GdLaRh2Hg4 (Cmcm)

The starting structure is that of LaRhSn2 (Cmcm), with the La on one of its sites replaced by Gd, and Sn replaced by Hg.

Method
VASP relaxed the atoms and the lattice in PBE+U, with PBE PAW potentials (Rh_pv, La, Gd, Hg), a 520 eV cutoff, Gaussian smearing of 0.1 eV, U = 6 eV on Gd f and 7×7×3 k-points along the computed cell's own vectors. The spins are collinear and spin–orbit coupling is left out, so no moment has an orbital part. An atom's moment is the part within a sphere round it, so the atoms' moments needn't add up to the cell's. In a test, a search of spin orders like the one below ended with antiparallel spins for three in four known antiferromagnets, and with parallel ones for seven in eight ferromagnets.

Computing times, on virtual CPUs of a shared server
Method | k-points | Work | Runs | Total CPU time
PBE+U (VASP) | 7×7×3 | 1 cell of 16 atoms, relaxed | 3 | 31 h
A total includes any relaxation, mostly from another method's geometry, and further runs for band edges, spin states, other properties or references, whose cells and meshes can differ.

The atoms moved far, or the cell changed much in shape, as it relaxed. So its bonds may not be those of the starting structure. The PBE+U formation energy is against the pure elements, each relaxed by the same method, and has no fitted corrections. In a test on known compounds, such values lay typically 0.05 eV per atom from measured enthalpies, and over 0.18 in one case of ten. It doesn't show whether the crystal is stable against other compounds.

Structure
The crystal is orthorhombic, Cmcm (No. 63), with a = 3.949 Å, b = 17.760 Å, c = 10.586 Å. These and the sites are of the conventional cell, and the computed one has 16 atoms.

Element | Site | Position | Spin moment in PBE+U (μB)
Rh | 8f | 0, 0.6251, 0.0335 | −0.05
La | 4a | 0, 0, 0 | 0.01
Gd | 4c | 0, 0.1783, 1/4 | 6.92
Hg | 4c | 0, 0.3832, 1/4 | 0.00
Hg | 4c | 0, 0.5417, 1/4 | 0.00
Hg | 8f | 0, 0.2105, 0.5913 | 0.00

Results
Property | Method and value
Net spin moment of the 16-atom cell | PBE+U gives 14.40 μB
Formation energy | PBE+U gives −0.387 eV/atom
Volume | PBE+U gives 23.20 Å³ per atom

In PBE+U the state given has parallel spins, and no gap or one of under 0.1 eV. Its spins started with sizes of 7 μB on Gd. The crystal was first relaxed from a start with parallel spins, and one other pattern of signs was then tried at that geometry. The first state is the one given. The other had antiparallel spins that cancel, and lay within 1 meV per atom of Gd of it, above or below. So small a difference leaves the true order open. The relaxation kept the symmetry of the atoms and their starting spins. Any distortions of under 0.02 Å were then averaged out.